Relaxed structures: Au5CuSn6

Films of Au5CuSn6 with (11-20) faces were cut to different thicknesses. Each has the bulk's composition, and bare surfaces. Indices refer to the conventional cell of the ordered crystal (P-31m). On the hexagonal axes of the simpler crystal in which Cu and Au aren't told apart, (11-20) is of the type {10-10}. The in-plane lattice was held at the bulk's, and all atoms relaxed.

Au5CuSn6 (P-31m), relaxed in PBEsol:
{"group": "P-31m", "cell": {"a": 7.447, "c": 5.456}, "sites": [["Au", "1a", 0, 0, 0], ["Au", "2c", "1/3", "2/3", 0], ["Au", "2d", "1/3", "2/3", 0.5], ["Cu", "1b", 0, 0, 0.5], ["Sn", "6k", 0, 0.3241, 0.259]]}

The (11-20) surface of Au5CuSn6 (P-31m), 3.7 Å film, relaxed in r2SCAN:
12
Lattice="12.9671 0 0 0 5.4981 0 0 0 15.6206" pbc="T T F"
Sn 0 4.356 6.459
Sn 4.308 4.009 6.947
Sn 8.659 4.009 6.947
Au 2.158 0 7.81
Au 6.484 0 7.81
Au 10.809 0 7.81
Au 1.792 2.749 7.81
Cu 6.484 2.749 7.81
Au 11.175 2.749 7.81
Sn 4.308 1.489 8.674
Sn 8.659 1.489 8.674
Sn 0 1.142 9.162

The (11-20) surface of Au5CuSn6 (P-31m), 3.7 Å film, relaxed in PBEsol:
12
Lattice="12.8983 0 0 0 5.4556 0 0 0 15.6206" pbc="T T F"
Sn 0 4.236 6.47
Sn 4.291 4.003 6.959
Sn 8.607 4.003 6.959
Au 2.099 0 7.81
Au 6.449 0 7.81
Au 10.8 0 7.81
Au 1.873 2.728 7.81
Cu 6.449 2.728 7.81
Au 11.025 2.728 7.81
Sn 4.291 1.453 8.662
Sn 8.607 1.453 8.662
Sn 0 1.219 9.151

The (11-20) surface of Au5CuSn6 (P-31m), 7.4 Å film, relaxed in r2SCAN:
24
Lattice="12.9671 0 0 0 5.4981 0 0 0 19.3441" pbc="T T F"
Sn 0 4.218 6.682
Sn 4.42 4.041 6.806
Sn 8.547 4.041 6.806
Au 2.243 0.017 7.82
Au 10.724 0.017 7.82
Au 2.116 2.772 7.793
Au 10.851 2.772 7.793
Au 6.484 0.043 7.9
Cu 6.484 2.827 8.03
Sn 0 1.363 8.898
Sn 4.364 1.476 8.894
Sn 8.603 1.476 8.894
Sn 2.119 4.022 10.45
Sn 10.848 4.022 10.45
Sn 6.484 4.135 10.446
Cu 0 2.671 11.314
Au 0 5.455 11.444
Au 4.241 5.481 11.524
Au 8.726 5.481 11.524
Au 4.367 2.726 11.551
Au 8.6 2.726 11.551
Sn 2.063 1.457 12.538
Sn 10.904 1.457 12.538
Sn 6.484 1.281 12.662

The (11-20) surface of Au5CuSn6 (P-31m), 7.4 Å film, relaxed in PBEsol:
24
Lattice="12.8983 0 0 0 5.4556 0 0 0 19.3441" pbc="T T F"
Sn 0 4.174 6.688
Sn 4.403 4.002 6.839
Sn 8.496 4.002 6.839
Au 2.22 0.001 7.82
Au 10.678 0.001 7.82
Au 2.114 2.722 7.766
Au 10.785 2.722 7.766
Au 6.449 0.056 7.899
Cu 6.449 2.776 8.031
Sn 0 1.354 8.937
Sn 4.332 1.445 8.958
Sn 8.566 1.445 8.958
Sn 2.117 4.01 10.386
Sn 10.781 4.01 10.386
Sn 6.449 4.102 10.407
Cu 0 2.68 11.313
Au 0 5.399 11.446
Au 4.229 5.454 11.524
Au 8.669 5.454 11.524
Au 4.335 2.733 11.578
Au 8.563 2.733 11.578
Sn 2.047 1.453 12.505
Sn 10.852 1.453 12.505
Sn 6.449 1.282 12.656

The (11-20) surface of Au5CuSn6 (P-31m), 11.2 Å film, relaxed in r2SCAN:
36
Lattice="12.9671 0 0 0 5.4981 0 0 0 23.0675" pbc="T T F"
Sn 0 4.44 6.718
Sn 4.368 4.223 6.758
Sn 8.599 4.223 6.758
Au 2.083 2.898 7.806
Au 10.884 2.898 7.806
Cu 6.484 2.948 7.881
Au 2.241 0.146 8.009
Au 6.484 0.138 7.951
Au 10.727 0.146 8.009
Sn 4.397 1.687 8.858
Sn 8.57 1.687 8.858
Sn 0 1.543 9.032
Sn 6.484 4.157 10.318
Sn 2.104 4.082 10.41
Sn 10.863 4.082 10.41
Au 0 0 11.534
Au 4.299 0 11.534
Au 8.668 0 11.534
Cu 0 2.749 11.534
Au 4.341 2.749 11.534
Au 8.626 2.749 11.534
Sn 6.484 1.342 12.75
Sn 2.104 1.416 12.657
Sn 10.863 1.416 12.657
Sn 0 3.955 14.035
Sn 4.397 3.811 14.209
Sn 8.57 3.811 14.209
Au 2.241 5.352 15.058
Au 6.484 5.36 15.117
Au 10.727 5.352 15.058
Cu 6.484 2.55 15.187
Au 2.083 2.6 15.262
Au 10.884 2.6 15.262
Sn 0 1.059 16.35
Sn 4.368 1.275 16.309
Sn 8.599 1.275 16.309

The (11-20) surface of Au5CuSn6 (P-31m), 11.2 Å film, relaxed in PBEsol:
36
Lattice="12.8983 0 0 0 5.4556 0 0 0 23.0675" pbc="T T F"
Sn 0 4.254 6.737
Sn 4.359 4.052 6.786
Sn 8.539 4.052 6.786
Au 2.104 2.771 7.836
Au 10.794 2.771 7.836
Au 6.449 0.049 7.901
Cu 6.449 2.79 7.92
Au 2.209 0.052 7.952
Au 10.69 0.052 7.952
Sn 4.37 1.511 8.942
Sn 8.528 1.511 8.942
Sn 0 1.445 9.068
Sn 6.449 4.087 10.289
Sn 2.094 4.036 10.39
Sn 10.804 4.036 10.39
Au 0 0 11.534
Au 4.291 0 11.534
Au 8.607 0 11.534
Cu 0 2.728 11.534
Au 4.311 2.728 11.534
Au 8.587 2.728 11.534
Sn 2.094 1.42 12.677
Sn 10.804 1.42 12.677
Sn 6.449 1.368 12.779
Sn 0 4.01 13.999
Sn 4.37 3.944 14.126
Sn 8.528 3.944 14.126
Cu 6.449 2.666 15.147
Au 2.209 5.403 15.115
Au 10.69 5.403 15.115
Au 2.104 2.684 15.231
Au 10.794 2.684 15.231
Au 6.449 5.406 15.166
Sn 0 1.202 16.331
Sn 4.359 1.404 16.281
Sn 8.539 1.404 16.281
